Triclinic CoMn2ReO6 from first principles

The starting structure is that of FeMn2ReO6 (P-1), with Fe replaced by Co.

Method
VASP relaxed the atoms and the lattice in PBE+U, with PBE PAW potentials (O, Mn_pv, Co, Re), a 520 eV cutoff, Gaussian smearing of 0.05 eV, U = 3.9 eV on Mn d, U = 3.32 eV on Co d and 4×4×3 k-points along the computed cell's own vectors. r2SCAN was run once at that geometry, with no U, from the same starting spins. The spins are collinear and spin–orbit coupling is left out, so no moment has an orbital part. An atom's moment is the part within a sphere round it, so the atoms' moments needn't add up to the cell's. In a test, such moments on V to Ni lay typically 0.2 to 0.4 μB from measured ordered moments. In a test, a search of spin orders like the one below ended with antiparallel spins for three in four known antiferromagnets, and with parallel ones for seven in eight ferromagnets.

Computing times, on virtual CPUs of a shared Intel Xeon server
Method | k-points | Work | Runs | Total CPU time
PBE+U (VASP) | 4×4×3 | 1 cell of 20 atoms, relaxed | 25 | 30 h
r2SCAN (VASP) | 4×4×3 | 1 cell of 20 atoms, fixed geometry | 1 | 10 h
A total includes any relaxation, mostly from another method's geometry, and further runs for band edges, spin states, other properties or references, whose cells and meshes can differ.

In a metal, r2SCAN tends to overstate moments. The PBE+U formation energy is against the pure elements, each relaxed by the same method but with no U on Mn or Co. It includes the fitted corrections of Wang et al. (2021) that the Materials Project uses: −0.687 eV for each O, −1.668 eV for each Mn and −1.638 eV for each Co. In a test on known compounds, such values lay typically 0.05 eV per atom from measured enthalpies, and over 0.18 in one case of ten. It doesn't show whether the crystal is stable against other compounds.

Structure
The crystal is triclinic, P-1 (No. 2), with a = 5.284 Å, b = 5.408 Å, c = 7.692 Å, α = 90.5°, β = 90.1°, γ = 90.3°. These and the sites are of the conventional cell, and the computed one has 20 atoms.

Element | Site | Position | Spin moment in PBE+U (μB) | Spin moment in r2SCAN (μB)
O | 2i | 0.1688, 0.6984, 0.0687 | 0.01 | 0.04
O | 2i | 0.3347, 0.1981, 0.4310 | 0.04 | 0.06
O | 2i | 0.1932, 0.6778, 0.4425 | 0.01 | 0.02
O | 2i | 0.3071, 0.1791, 0.0580 | 0.01 | 0.02
O | 2i | 0.6195, 0.5602, 0.2615 | 0.02 | 0.02
O | 2i | 0.8798, 0.0594, 0.2392 | 0.02 | 0.02
Mn | 2i | 0.0047, 0.4503, 0.2496 | 4.58 | 4.46
Mn | 2i | 0.5080, 0.0541, 0.7551 | −4.60 | −4.47
Co | 1b | 0, 0, 1/2 | 2.66 | 2.62
Co | 1e | 1/2, 1/2, 0 | 2.65 | 2.64
Re | 1a | 0, 0, 0 | −0.79 | −0.89
Re | 1h | 1/2, 1/2, 1/2 | −0.63 | −0.73

Results
Net spin moment of the 20-atom cell: PBE+U gives 4.00 μB, r2SCAN gives 4.00 μB
Formation energy: PBE+U gives −1.846 eV/atom
Volume: PBE+U gives 10.99 Å³ per atom

In PBE+U the state given has antiparallel spins that don't cancel, and no gap or one of under 0.1 eV. Its spins started with sizes of 5 μB on Mn, 0.6 μB on Co and 1 μB on Re. The crystal was first relaxed from a start with parallel spins, and two other patterns of signs were then tried at that geometry. The lower lay 58 meV per atom of Co, Mn or Re below the first state, so it was relaxed in its turn and was taken further. The first had antiparallel spins that don't cancel, with a net moment of 24.00 μB for this cell. An order that wasn't tried may lie lower. While the symmetry was kept, the lowest of these states had partly filled d levels and no gap. So it was relaxed again with no symmetry, which lets the d orbitals fill otherwise. That lowered it by 20 meV per atom, and gave the structure and values here. The orders weren't compared again. Any distortions of under 0.02 Å were then averaged out.